Orthorhombic Mn3Ru3Ge2 from first principles

This crystal was derived from Mn3Co3Ge2 (Amm2; itself made from Fe3Sn by substitution) by replacing Co by Ru.

The geometry is from PBE (VASP, 500 eV cutoff) under symmetry constraints. Values from the machine-learned potential PET-OMat-S and r2SCAN+rVV10 (VASP) follow a separate relaxation.

Computing times, on virtual CPUs of a shared server
Method | k-points | One run
PBE (VASP) | 9×8×8 | 2.9 min on 6 CPUs
r2SCAN+rVV10 (VASP) | 9×8×8 | 10 min on 16 CPUs
PET-OMat-S | n/a | under 1 s on 1 CPU
One run is the wall time to compute the 8-atom cell from scratch, at fixed geometry with those k-points, plus any analysis of its bands, orbitals and charges, which differs between methods.

The density of states is a broadened average over interpolated bands, and can be 20% or more from the value at the Fermi level itself. The formation energy's elemental references include antiferromagnetic fcc Mn. The spins were started parallel, and another order may lie lower.

Orthorhombic, Amm2 (No. 38), with a = 4.318 Å, b = 5.484 Å, c = 9.053 Å
Mn 4d (0, 0.271, 0.420), 2b (1/2, 0, 0.834)
Ru 2a (0, 0, 0.175), 4e (1/2, 0.254, 0.075)
Ge 2a (0, 0, 0.667), 2b (1/2, 0, 0.333)

Property | PBE | PET-OMat-S | r2SCAN+rVV10
Formation energy (eV/atom) | −0.025 | −0.040 | n/a
Spin moment per atom (μB) | 0.93 | n/a | 1.45
Volume per atom (Å³) | 13.40 | 13.56 | n/a
Bulk modulus (GPa) | n/a | 149 | n/a
Density of states at E_F (states/eV per atom) | 0.92 | n/a | 0.68

It has no band gap in PBE, and the states at the Fermi level are mainly Ru d and Mn d.

At 0 K, PET-OMat-S finds no imaginary vibration in a supercell of 64 atoms.